Relaxed structures: ZrAgZn

Shear strain was applied to ZrAgZn between [0001] and [1-100]. The strain is the decrease of the right angle between them, in hundredths of a radian. Only the atoms relaxed in the strained cells.

ZrAgZn (P-62m), relaxed in BEEF-vdW (VASP):
{"group": "P-62m", "cell": {"a": 6.733, "c": 4.352}, "sites": [["Ag", "1a", 0, 0, 0], ["Ag", "2d", "1/3", "2/3", 0.5], ["Zn", "3g", 0, 0.2361, 0.5], ["Zr", "3f", 0, 0.5701, 0]]}

ZrAgZn (P-62m), relaxed in r2SCAN+SOC (our DFT code):
{"group": "P-62m", "cell": {"a": 6.672, "c": 4.258}, "sites": [["Ag", "1a", 0, 0, 0], ["Ag", "2d", "1/3", "2/3", 0.5], ["Zn", "3g", 0, 0.236, 0.5], ["Zr", "3f", 0, 0.5753, 0]]}

ZrAgZn (P-62m), relaxed in HSE06 (our DFT code):
{"group": "P-62m", "cell": {"a": 6.687, "c": 4.3}, "sites": [["Ag", "1a", 0, 0, 0], ["Ag", "2d", "1/3", "2/3", 0.5], ["Zn", "3g", 0, 0.2364, 0.5], ["Zr", "3f", 0, 0.5763, 0]]}

ZrAgZn (P-62m), +1.2% shear strain between [0001] and [1-100], relaxed in r2SCAN (our DFT code):
{"group": "C2", "cell": {"a": 11.559, "b": 6.674, "c": 4.259, "beta": 90.69}, "sites": [["Ag", "2a", 0, 0.0001, 0], ["Ag", "4c", 0.1667, 0.5, 0.5], ["Zn", "2b", 0, 0.236, 0.5], ["Zn", "4c", 0.118, 0.882, 0.5027], ["Zr", "2a", 0, 0.5751, 0], ["Zr", "4c", 0.2125, 0.2125, 0.9985]]}

ZrAgZn (P-62m), +1.2% shear strain between [0001] and [1-100], relaxed in PBEsol (our DFT code):
{"group": "C2", "cell": {"a": 11.465, "b": 6.619, "c": 4.218, "beta": 90.69}, "sites": [["Ag", "2a", 0, 0.0001, 0], ["Ag", "4c", 0.1667, 0.5, 0.5], ["Zn", "2b", 0, 0.2363, 0.5], ["Zn", "4c", 0.1181, 0.8818, 0.5028], ["Zr", "2a", 0, 0.5729, 0], ["Zr", "4c", 0.2136, 0.2136, 0.9986]]}

ZrAgZn (P-62m), +1.2% shear strain between [0001] and [1-100], relaxed in BEEF-vdW (VASP):
{"group": "C2", "cell": {"a": 11.661, "b": 6.732, "c": 4.353, "beta": 90.69}, "sites": [["Ag", "2a", 0, 0.0001, 0], ["Ag", "4c", 0.1667, 0.5, 0.5], ["Zn", "2b", 0, 0.2361, 0.5], ["Zn", "4c", 0.118, 0.8819, 0.5038], ["Zr", "2a", 0, 0.5702, 0], ["Zr", "4c", 0.2149, 0.2149, 0.9982]]}

ZrAgZn (P-62m), +1.2% shear strain between [0001] and [1-100], relaxed in HSE06 (our DFT code):
{"group": "C2", "cell": {"a": 11.582, "b": 6.687, "c": 4.3, "beta": 90.69}, "sites": [["Ag", "2a", 0, 0, 0], ["Ag", "4c", 0.1667, 0.5, 0.5], ["Zn", "2b", 0, 0.2364, 0.5], ["Zn", "4c", 0.1181, 0.8818, 0.5026], ["Zr", "2a", 0, 0.5763, 0], ["Zr", "4c", 0.2119, 0.2119, 0.9984]]}

ZrAgZn (P-62m), +2.4% shear strain between [0001] and [1-100], relaxed in r2SCAN (our DFT code):
{"group": "C2", "cell": {"a": 11.56, "b": 6.674, "c": 4.259, "beta": 91.38}, "sites": [["Ag", "2a", 0, 0.0002, 0], ["Ag", "4c", 0.1668, 0.4999, 0.5], ["Zn", "2b", 0, 0.2361, 0.5], ["Zn", "4c", 0.1179, 0.8819, 0.5054], ["Zr", "2a", 0, 0.575, 0], ["Zr", "4c", 0.2126, 0.2126, 0.997]]}

ZrAgZn (P-62m), +2.4% shear strain between [0001] and [1-100], relaxed in PBEsol (our DFT code):
{"group": "C2", "cell": {"a": 11.466, "b": 6.619, "c": 4.219, "beta": 91.38}, "sites": [["Ag", "2a", 0, 0.0002, 0], ["Ag", "4c", 0.1668, 0.4999, 0.5], ["Zn", "2b", 0, 0.2365, 0.5], ["Zn", "4c", 0.118, 0.8817, 0.5055], ["Zr", "2a", 0, 0.5729, 0], ["Zr", "4c", 0.2137, 0.2136, 0.9971]]}

ZrAgZn (P-62m), +2.4% shear strain between [0001] and [1-100], relaxed in BEEF-vdW (VASP):
{"group": "C2", "cell": {"a": 11.661, "b": 6.732, "c": 4.353, "beta": 91.38}, "sites": [["Ag", "2a", 0, 0.0003, 0], ["Ag", "4c", 0.1669, 0.4999, 0.5], ["Zn", "2b", 0, 0.2364, 0.5], ["Zn", "4c", 0.1178, 0.8817, 0.5067], ["Zr", "2a", 0, 0.5703, 0], ["Zr", "4c", 0.215, 0.215, 0.9965]]}

ZrAgZn (P-62m), +2.4% shear strain between [0001] and [1-100], relaxed in HSE06 (our DFT code):
{"group": "C2", "cell": {"a": 11.582, "b": 6.687, "c": 4.3, "beta": 91.38}, "sites": [["Ag", "2a", 0, 0.0002, 0], ["Ag", "4c", 0.1668, 0.4999, 0.5], ["Zn", "2b", 0, 0.2365, 0.5], ["Zn", "4c", 0.1181, 0.8817, 0.5051], ["Zr", "2a", 0, 0.5762, 0], ["Zr", "4c", 0.2119, 0.2119, 0.9969]]}

ZrAgZn (P-62m), +3.6% shear strain between [0001] and [1-100], relaxed in r2SCAN (our DFT code):
{"group": "C2", "cell": {"a": 11.561, "b": 6.674, "c": 4.259, "beta": 92.06}, "sites": [["Ag", "2a", 0, 0.0005, 0], ["Ag", "4c", 0.167, 0.4998, 0.4999], ["Zn", "2b", 0, 0.2363, 0.5], ["Zn", "4c", 0.1178, 0.8817, 0.508], ["Zr", "2a", 0, 0.5747, 0], ["Zr", "4c", 0.2129, 0.2128, 0.9954]]}

ZrAgZn (P-62m), +3.6% shear strain between [0001] and [1-100], relaxed in PBEsol (our DFT code):
{"group": "C2", "cell": {"a": 11.467, "b": 6.619, "c": 4.219, "beta": 92.06}, "sites": [["Ag", "2a", 0, 0.0005, 0], ["Ag", "4c", 0.1671, 0.4997, 0.4999], ["Zn", "2b", 0, 0.2367, 0.5], ["Zn", "4c", 0.1179, 0.8815, 0.5082], ["Zr", "2a", 0, 0.5729, 0], ["Zr", "4c", 0.2138, 0.2137, 0.9956]]}

ZrAgZn (P-62m), +3.6% shear strain between [0001] and [1-100], relaxed in BEEF-vdW (VASP):
{"group": "C2", "cell": {"a": 11.662, "b": 6.732, "c": 4.354, "beta": 92.06}, "sites": [["Ag", "2a", 0, 0.0009, 0], ["Ag", "4c", 0.1673, 0.4997, 0.4999], ["Zn", "2b", 0, 0.2369, 0.5], ["Zn", "4c", 0.1175, 0.8812, 0.5091], ["Zr", "2a", 0, 0.5703, 0], ["Zr", "4c", 0.2152, 0.2151, 0.9947]]}

ZrAgZn (P-62m), +3.6% shear strain between [0001] and [1-100], relaxed in r2SCAN+SOC (our DFT code):
{"group": "C2", "cell": {"a": 11.558, "b": 6.672, "c": 4.259, "beta": 92.06}, "sites": [["Ag", "2a", 0, 0.0005, 0], ["Ag", "4c", 0.167, 0.4998, 0.4999], ["Zn", "2b", 0, 0.2363, 0.5], ["Zn", "4c", 0.1177, 0.8817, 0.508], ["Zr", "2a", 0, 0.5749, 0], ["Zr", "4c", 0.2128, 0.2127, 0.9955]]}

ZrAgZn (P-62m), +3.6% shear strain between [0001] and [1-100], relaxed in HSE06 (our DFT code):
{"group": "C2", "cell": {"a": 11.584, "b": 6.687, "c": 4.301, "beta": 92.06}, "sites": [["Ag", "2a", 0, 0.0004, 0], ["Ag", "4c", 0.1671, 0.4998, 0.4999], ["Zn", "2b", 0, 0.2367, 0.5], ["Zn", "4c", 0.1179, 0.8815, 0.5076], ["Zr", "2a", 0, 0.5761, 0], ["Zr", "4c", 0.2121, 0.2121, 0.9954]]}
